Relaxed structures: Ti2NbN3

In Ti2NbN3, every Ti atom was replaced by Cr, Zr or Hf. Each began in the structure of Ti2NbN3, and the atoms and the lattice relaxed within its symmetry.

Ti2NbN3 (Immm), relaxed in vdW-DF-cx (SIESTA):
{"group": "Immm", "cell": {"a": 3.024, "b": 4.292, "c": 9.122}, "sites": [["N", "2b", 0, 0.5, 0.5], ["N", "4j", 0, 0.5, 0.1749], ["Nb", "2c", 0, 0, 0.5], ["Ti", "4i", 0, 0, 0.1648]]}

Cr2NbN3 (Immm), spin-polarized, unstable to distortion according to a learned potential, relaxed in vdW-DF-cx (SIESTA):
{"group": "Immm", "cell": {"a": 3.021, "b": 4.213, "c": 8.819}, "sites": [["Cr", "4i", 0, 0, 0.1679], ["N", "2b", 0, 0.5, 0.5], ["N", "4j", 0, 0.5, 0.1801], ["Nb", "2c", 0, 0, 0.5]]}

Zr2NbN3 (Immm), relaxed in PBEsol (VASP):
{"group": "Immm", "cell": {"a": 3.181, "b": 4.488, "c": 9.539}, "sites": [["N", "2b", 0, 0.5, 0.5], ["N", "4j", 0, 0.5, 0.1667], ["Nb", "2c", 0, 0, 0.5], ["Zr", "4i", 0, 0, 0.1638]]}

Zr2NbN3 (Immm), relaxed in vdW-DF-cx (SIESTA):
{"group": "Immm", "cell": {"a": 3.192, "b": 4.508, "c": 9.584}, "sites": [["N", "2b", 0, 0.5, 0.5], ["N", "4j", 0, 0.5, 0.1673], ["Nb", "2c", 0, 0, 0.5], ["Zr", "4i", 0, 0, 0.1636]]}

Hf2NbN3 (Immm), relaxed in PBEsol (VASP):
{"group": "Immm", "cell": {"a": 3.151, "b": 4.439, "c": 9.489}, "sites": [["Hf", "4i", 0, 0, 0.1619], ["N", "2b", 0, 0.5, 0.5], ["N", "4j", 0, 0.5, 0.1725], ["Nb", "2c", 0, 0, 0.5]]}

Hf2NbN3 (Immm), relaxed in vdW-DF-cx (SIESTA):
{"group": "Immm", "cell": {"a": 3.169, "b": 4.468, "c": 9.553}, "sites": [["Hf", "4i", 0, 0, 0.1616], ["N", "2b", 0, 0.5, 0.5], ["N", "4j", 0, 0.5, 0.1729], ["Nb", "2c", 0, 0, 0.5]]}

Hf2NbN3 (Immm), held on the lattice of Ti2NbN3, relaxed in PBEsol (VASP):
{"group": "Immm", "cell": {"a": 3.012, "b": 4.27, "c": 9.07}, "sites": [["Hf", "4i", 0, 0, 0.1636], ["N", "2b", 0, 0.5, 0.5], ["N", "4j", 0, 0.5, 0.1701], ["Nb", "2c", 0, 0, 0.5]]}

Hf2NbN3 (Immm), held on the lattice of Ti2NbN3, relaxed in vdW-DF-cx (SIESTA):
{"group": "Immm", "cell": {"a": 3.024, "b": 4.292, "c": 9.121}, "sites": [["Hf", "4i", 0, 0, 0.1633], ["N", "2b", 0, 0.5, 0.5], ["N", "4j", 0, 0.5, 0.1704], ["Nb", "2c", 0, 0, 0.5]]}
